Relaxed structures: Mg3Ag2Ga9

Films of Mg3Ag2Ga9 were cut with (010) or (100) faces. Each has the bulk's composition, and bare surfaces. Indices refer to the conventional cell of the ordered crystal (C2/m). The in-plane lattice was held at the bulk's, and all atoms relaxed.

Mg3Ag2Ga9 (C2/m), relaxed in PBEsol:
{"group": "C2/m", "cell": {"a": 12.727, "b": 9.663, "c": 4.319, "beta": 109.48}, "sites": [["Ag", "4h", 0, 0.337, 0.5], ["Ga", "2b", 0, 0.5, 0], ["Ga", "8j", 0.1464, 0.2837, 0.1473], ["Ga", "8j", 0.1475, 0.1293, 0.649], ["Mg", "2a", 0, 0, 0], ["Mg", "4i", 0.2102, 0.5, 0.7098]]}

The (010) surface of Mg3Ag2Ga9 (C2/m), 9.6 Å film, relaxed in r2SCAN:
28
Lattice="12.0954 0.0684 0 0.0046 4.3191 0 0 0 21.995" pbc="T T F"
Ga 1.887 0.043 6.642
Ga 10.213 4.344 6.642
Ag 0.002 2.16 7.073
Ga 4.642 0.033 7.155
Ga 7.458 4.355 7.155
Mg 2.676 2.211 8.47
Mg 9.424 2.177 8.47
Mg 6.05 2.194 8.607
Ga 0 0 8.654
Ga 4.199 0.06 9.702
Ga 7.901 4.328 9.702
Ag 0.002 2.16 10.271
Ga 10.317 0.085 10.712
Ga 1.783 4.302 10.712
Ga 4.272 2.21 11.283
Ga 7.828 2.177 11.283
Ag 6.048 0.034 11.724
Ga 1.851 2.134 12.293
Ga 10.249 2.254 12.293
Ga 6.05 2.194 13.341
Mg 0 0 13.388
Mg 8.722 0.086 13.525
Mg 3.378 4.302 13.525
Ga 1.408 2.161 14.84
Ga 10.692 2.227 14.84
Ag 6.048 0.034 14.922
Ga 4.163 2.151 15.353
Ga 7.937 2.237 15.353

The (010) surface of Mg3Ag2Ga9 (C2/m), 9.6 Å film, relaxed in PBEsol:
28
Lattice="11.9954 0.0635 0 0.0028 4.3201 0 0 0 21.995" pbc="T T F"
Ga 1.814 0.02 6.662
Ga 10.184 4.364 6.662
Ga 4.578 0.03 7.091
Ag 0.001 2.16 7.123
Ga 7.42 4.354 7.091
Mg 2.574 2.185 8.549
Mg 9.424 2.199 8.549
Mg 5.999 2.192 8.556
Ga 0 0 8.722
Ga 4.185 0.032 9.653
Ga 7.813 4.352 9.653
Ag 0.001 2.16 10.316
Ga 10.221 0.063 10.763
Ga 1.778 4.321 10.763
Ga 4.224 2.191 11.232
Ga 7.774 2.192 11.232
Ag 5.998 0.032 11.679
Ga 1.814 2.16 12.342
Ga 10.185 2.224 12.342
Ga 5.999 2.192 13.273
Mg 0 0 13.439
Mg 8.57 0.057 13.446
Mg 3.428 4.327 13.446
Ag 5.998 0.032 14.872
Ga 1.421 2.162 14.904
Ga 10.577 2.221 14.904
Ga 4.185 2.172 15.333
Ga 7.813 2.212 15.333

The (100) surface of Mg3Ag2Ga9 (C2/m), 12.0 Å film, relaxed in r2SCAN:
28
Lattice="4.3191 0 0 0 9.6633 0 0 0 24.0611" pbc="T T F"
Mg 4.277 0 6.649
Ga 2.117 2.175 6.986
Ga 2.117 7.488 6.986
Ga 4.277 3.518 7.34
Ga 4.277 6.145 7.34
Ga 2.118 0 8.592
Mg 2.118 4.832 8.869
Ag 4.277 1.436 9.228
Ag 4.277 8.228 9.228
Ga 4.277 3.589 10.697
Ga 4.277 6.075 10.697
Ga 2.118 2.044 10.794
Ga 2.118 7.619 10.794
Mg 4.277 0 11.788
Mg 2.118 4.832 12.273
Ga 4.277 2.787 13.267
Ga 4.277 6.876 13.267
Ga 2.118 1.243 13.364
Ga 2.118 8.42 13.364
Ag 2.118 3.396 14.833
Ag 2.118 6.267 14.833
Mg 4.277 0 15.192
Ga 4.277 4.832 15.469
Ga 2.118 1.314 16.722
Ga 2.118 8.35 16.722
Ga 4.277 2.657 17.075
Ga 4.277 7.007 17.075
Mg 2.118 4.832 17.412

The (100) surface of Mg3Ag2Ga9 (C2/m), 12.0 Å film, relaxed in PBEsol:
28
Lattice="4.3201 0 0 0 9.6624 0 0 0 24.0611" pbc="T T F"
Mg 4.277 0 6.67
Ga 2.116 2.154 7.064
Ga 2.116 7.509 7.064
Ga 4.276 3.519 7.448
Ga 4.276 6.144 7.448
Ga 2.117 0 8.681
Mg 2.116 4.831 8.915
Ag 4.277 1.422 9.253
Ag 4.277 8.24 9.253
Ga 4.277 3.587 10.669
Ga 4.277 6.076 10.669
Ga 2.117 2.031 10.819
Ga 2.117 7.631 10.819
Mg 4.279 0 11.789
Mg 2.118 4.831 12.272
Ga 4.279 2.8 13.242
Ga 4.279 6.863 13.242
Ga 2.119 1.245 13.392
Ga 2.119 8.418 13.392
Ag 2.119 3.409 14.808
Ag 2.119 6.253 14.808
Mg 4.28 0 15.146
Ga 4.279 4.831 15.381
Ga 2.12 1.312 16.614
Ga 2.12 8.35 16.614
Ga 4.28 2.678 16.997
Ga 4.28 6.985 16.997
Mg 2.119 4.831 17.391
